Relaxed structures: TiSiS2

A uniaxial stress strained TiSiS2 along [100]. Positive strain is tensile. The atoms and the rest of the lattice relaxed, so that the only stress is the imposed one.

TiSiS2 (Pmm2), +0.5% uniaxial strain along [100], relaxed in PBE+D3(BJ) (VASP):
{"group": "Pmm2", "cell": {"a": 3.278, "b": 3.319, "c": 6.061}, "sites": [["S", "1b", 0, 0.5, 0.4929], ["S", "1d", 0.5, 0.5, 0.9589], ["Si", "1c", 0.5, 0, 0.4132], ["Ti", "1a", 0, 0, 0.8017]]}

TiSiS2 (Pmm2), +1% uniaxial strain along [100], relaxed in PBE+D3(BJ) (VASP):
{"group": "Pmm2", "cell": {"a": 3.294, "b": 3.313, "c": 6.053}, "sites": [["S", "1b", 0, 0.5, 0.4923], ["S", "1d", 0.5, 0.5, 0.9588], ["Si", "1c", 0.5, 0, 0.4137], ["Ti", "1a", 0, 0, 0.8019]]}

TiSiS2 (Pmm2), +1.5% uniaxial strain along [100], relaxed in PBE+D3(BJ) (VASP):
{"group": "Pmm2", "cell": {"a": 3.306, "b": 3.31, "c": 6.042}, "sites": [["S", "1c", 0.5, 0, 0.5084], ["S", "1d", 0.5, 0.5, 0.0412], ["Si", "1b", 0, 0.5, 0.5857], ["Ti", "1a", 0, 0, 0.198]]}

TiSiS2 (Pmm2), +1.5% uniaxial strain along [100], other dimensions held, relaxed in PBE+D3(BJ) (VASP):
{"group": "Pmm2", "cell": {"a": 3.31, "b": 3.325, "c": 6.068}, "sites": [["S", "1b", 0, 0.5, 0.4925], ["S", "1d", 0.5, 0.5, 0.9572], ["Si", "1c", 0.5, 0, 0.4154], ["Ti", "1a", 0, 0, 0.8015]]}
